Relaxed structures: Ge3Si3N8

A uniaxial stress strained Ge3Si3N8 along [100]. Positive strain is tensile. Indices refer to the conventional cell of the ordered crystal (Imm2). On the cubic axes of the simpler crystal in which Si and Ge aren't told apart, [100] is of the type <110>. The atoms and the rest of the lattice relaxed, so that the only stress is the imposed one.

Ge3Si3N8 (Imm2), +0.75% uniaxial strain along [100], relaxed in PBE (Quantum ESPRESSO):
{"group": "Imm2", "cell": {"a": 5.708, "b": 5.725, "c": 8.028}, "sites": [["Ge", "2a", 0, 0, 0.9968], ["Ge", "4c", 0.25, 0.5, 0.8751], ["N", "4c", 0.2244, 0.5, 0.629], ["N", "4c", 0.2335, 0, 0.6252], ["N", "4d", 0, 0.2445, 0.3865], ["N", "4d", 0, 0.2646, 0.8589], ["Si", "2b", 0, 0.5, 0.2534], ["Si", "4d", 0, 0.2509, 0.625]]}

Ge3Si3N8 (Imm2), +1.5% uniaxial strain along [100], relaxed in PBE (Quantum ESPRESSO):
{"group": "Imm2", "cell": {"a": 5.711, "b": 5.768, "c": 8.003}, "sites": [["Ge", "2b", 0, 0.5, 0.9963], ["Ge", "4c", 0.25, 0, 0.8752], ["N", "4c", 0.2243, 0, 0.6287], ["N", "4c", 0.2333, 0.5, 0.6256], ["N", "4d", 0, 0.235, 0.8591], ["N", "4d", 0, 0.2558, 0.3865], ["Si", "2a", 0, 0, 0.2537], ["Si", "4d", 0, 0.2488, 0.6249]]}

Ge3Si3N8 (Imm2), +2.25% uniaxial strain along [100], relaxed in PBE (Quantum ESPRESSO):
{"group": "Imm2", "cell": {"a": 5.714, "b": 5.81, "c": 7.979}, "sites": [["Ge", "2a", 0, 0, 0.9957], ["Ge", "4c", 0.2499, 0.5, 0.8753], ["N", "4c", 0.2241, 0.5, 0.6284], ["N", "4c", 0.2331, 0, 0.626], ["N", "4d", 0, 0.244, 0.3864], ["N", "4d", 0, 0.2655, 0.8592], ["Si", "2b", 0, 0.5, 0.254], ["Si", "4d", 0, 0.2514, 0.6249]]}

Ge3Si3N8 (Imm2), +2.25% uniaxial strain along [100], other dimensions held, relaxed in PBE (Quantum ESPRESSO):
{"group": "Imm2", "cell": {"a": 5.707, "b": 5.81, "c": 8.056}, "sites": [["Ge", "2b", 0, 0.5, 0.9957], ["Ge", "4c", 0.25, 0.5, 0.3752], ["N", "4c", 0.2245, 0, 0.629], ["N", "4c", 0.2334, 0.5, 0.6254], ["N", "4d", 0, 0.2349, 0.8586], ["N", "4d", 0, 0.2556, 0.387], ["Si", "2a", 0, 0, 0.2539], ["Si", "4d", 0, 0.2487, 0.625]]}
